Relaxed structures: Ba2AlTaO6

In Ba2AlTaO6, a fraction x of the Ta atoms was replaced by Nb. Every composition used one cell of 20 atoms with 2 of these sites, and the atoms and the lattice relaxed.

Ba2AlNbO6 (P4/mmm), relaxed in PBE:
{"group": "P4/mmm", "cell": {"a": 4.036, "c": 8.066}, "sites": [["Al", "1a", 0, 0, 0], ["Ba", "2h", 0.5, 0.5, 0.226], ["Nb", "1b", 0, 0, 0.5], ["O", "2e", 0, 0.5, 0.5], ["O", "2f", 0, 0.5, 0], ["O", "2g", 0, 0, 0.2544]]}
